Computed properties of LaRh2Zn4 (I4/mmm)

This crystal was modelled from LaRh2Cu4 (I4/mmm) by replacing Cu by Zn.

Method
We optimised the atoms and lattice with plane-wave r2SCAN, keeping the symmetry. For comparison we relaxed it with the hybrid HSE06 and PBEsol.

Computing times, on virtual CPUs of a shared AMD EPYC server
Method | k-points | One run
r2SCAN | 9×9×9 | 36 s on 1 CPU
PBEsol | 9×9×9 | 36 s on 1 CPU
r2SCAN+SOC | 9×9×9 | 69 s on 2 CPUs
HSE06 | 7×7×7 | 48 s on 6 CPUs
One run is the wall time to compute the 7-atom cell from scratch, at fixed geometry with those k-points, plus any analysis of its bands, orbitals and charges, which differs between methods.

The resistivity is only the part that phonons cause in a perfect, ordered crystal, by the Boltzmann equation with harmonic phonons and no thermal expansion. In tests, half of 74 compounds measured 1.1 to 2 times r2SCAN's value, or 1.2 to 2.1 times PBEsol's, in part from their defects. A quarter measured more, carbides often several times as much, and a few about a third less than was computed. The mean over directions is the inverse of the mean conductivity, and is near a polycrystal's value. HSE06 tends to make a metal's bands too wide and its moments too large, so a GGA is often nearer to measurement. The density of states is a broadened average over interpolated bands, and can be 20% or more from the value at the Fermi level itself.

Structure
{"space_group": "I4/mmm (No. 139)", "abc_angstrom": [6.493, 6.493, 5.416], "angles": [90, 90, 90], "sites": [["Zn", "8h", 0.3103, 0.3103, 0], ["Rh", "4d", 0, 0.5, 0.25], ["La", "2a", 0, 0, 0]]}

Properties
Property | r2SCAN | HSE06 | PBEsol
Formation energy (eV/atom) | −0.423 | −0.462 | −0.386
Volume per atom (Å³) | 16.31 | 16.51 | 15.95
Resistivity from phonons at 300 K (mean over directions), in μΩ cm | 30.5 | n/a | 29.8
Bulk modulus (GPa) | n/a | 117 | 130
Density of states at E_F (states/eV per atom) | 0.50 | 0.35 | 0.54
Shear modulus (GPa) | n/a | n/a | 43

It has no band gap in r2SCAN. It has none in HSE06 either.

Stability
At 0 K, r2SCAN finds no imaginary vibration in a supercell of 56 atoms.